Crystal record: IrCu3 (R-3m)

IrCu3 was derived from IrCo3 (R-3m; itself made from Co by substitution) by replacing Co by Cu.

We optimised the atoms and lattice with plane-wave PBE in VASP, keeping the symmetry. For comparison we relaxed it with the machine-learned potential SevenNet-0.

Computing times, on virtual CPUs of a shared Intel Xeon (Granite Rapids) server
Method | k-points | One run
PBE (VASP) | 16×16×16 | not given
r2SCAN (our DFT code) | 16×16×16 | 2 min on 1 CPU
SevenNet-0 | n/a | under 1 s on 1 CPU
One run is the wall time to compute the 4-atom cell from scratch, at fixed geometry with those k-points, plus any analysis of its bands, orbitals and charges, which differs between methods.

The density of states is a broadened average over interpolated bands, and can be 20% or more from the value at the Fermi level itself. The Fermi velocity is from interpolated bands, which at times puts it 10 to 20% too low.

The crystal is trigonal (R-3m). Its primitive cell in JSON:
{"lattice_angstrom": [[1.3252, 2.2952, 0.0], [-1.3252, 2.2952, 0.0], [0.0, -1.5302, 8.4637]], "species": ["Cu", "Cu", "Cu", "Ir"], "fractional": [[0.2528, 0.2528, 0.7583], [0.0, 0.0, 0.0], [0.7472, 0.7472, 0.2417], [0.5, 0.5, 0.5]]}

Property | Method and value
Formation energy (eV/atom) | PBE gives 0.054, SevenNet-0 gives 0.092
Volume per atom (Å³) | PBE gives 12.87, SevenNet-0 gives 12.96
Bulk modulus (GPa) | SevenNet-0 gives 169
Density of states at E_F (states/eV per atom) | PBE gives 0.60
Mean Fermi velocity (10⁵ m/s) | PBE gives 4.6

It has no band gap in PBE, and the states at the Fermi level are mainly Ir d and Cu d.

At 0 K, SevenNet-0 finds no imaginary vibration in a supercell of 64 atoms. In PBE it is unstable against its elements.